Crystal record: ZnHg4SSeTe3 (Cm)

ZnHg4SSeTe3 was built from Zn5SSeTe3 (Cm; itself made from ZnTe by substitution) by replacing 80% of the Zn by Mg in an ordered pattern, then replacing Mg by Hg.

How was it computed?
r2SCAN: meta-GGA DFT (our DFT code), gave the structure
PBEsol: plane-wave DFT (our DFT code), relaxed for itself
MACE-MPA-0: machine-learned potential, relaxed for itself

Computing times, on virtual CPUs of a shared Intel Xeon server
Method | k-points | One run
r2SCAN (our DFT code) | 7×7×7 | 5.7 min on 2 CPUs
PBEsol (our DFT code) | 7×7×7 | 3.2 min on 2 CPUs
TM (VASP) | 7×7×7 | not given
r2SCAN+D4 (our DFT code) | 7×7×7 | 2.4 min on 2 CPUs
HSE06 (our DFT code) | 7×7×7 | 2.3 min on 16 CPUs
CAM-B3LYP (our DFT code) | 4×4×4 | 2.4 min on 4 CPUs
MACE-MPA-0 | n/a | under 1 s on 1 CPU
One run is the wall time to compute the 10-atom cell from scratch, at fixed geometry with those k-points, plus any analysis of its bands, orbitals and charges, which differs between methods. Semilocal runs correct the energies, forces and stresses of CAM-B3LYP (our DFT code) for a coarse k-mesh, and a single run's time leaves them out.

The formation energy's elemental references include the S8 molecule.

What does the calculation predict?
Property | r2SCAN | PBEsol | MACE-MPA-0
Formation energy (eV/atom) | −0.293 | −0.225 | −0.245
Volume per atom (Å³) | 30.52 | 29.72 | 31.92
Bulk modulus (GPa) | n/a | n/a | 36
Highest TO phonon at Γ (cm⁻¹) | 242 | 243 | 217

It has no band gap in r2SCAN. CAM-B3LYP typically makes a semiconductor's gap 2.5 eV too wide. The hybrid CAM-B3LYP in our DFT code disagrees on the band gap, giving 2.22 eV.

What is known of its stability?
At 0 K, r2SCAN finds no imaginary vibration at the zone centre.

Where are the atoms?
The crystal is monoclinic (Cm). Its primitive cell in POSCAR format:
ZnHg4SSeTe3
1.0
0 -4.4059 0
-7.3569 2.2029 0.0203
-1.9802 2.2029 -9.4101
S Hg Zn Se Te
1 4 1 1 3
Direct
0.1834 0.3488 0.0181
0.1873 0.117 0.2576
0.8021 0.9073 0.6969
0.3799 0.6634 0.0965
0.0132 0.4927 0.5338
0.6124 0.3165 0.9083
0.6127 0.5432 0.6822
0.796 0.1572 0.4347
0.4166 0.9714 0.8619
0.9963 0.7326 0.26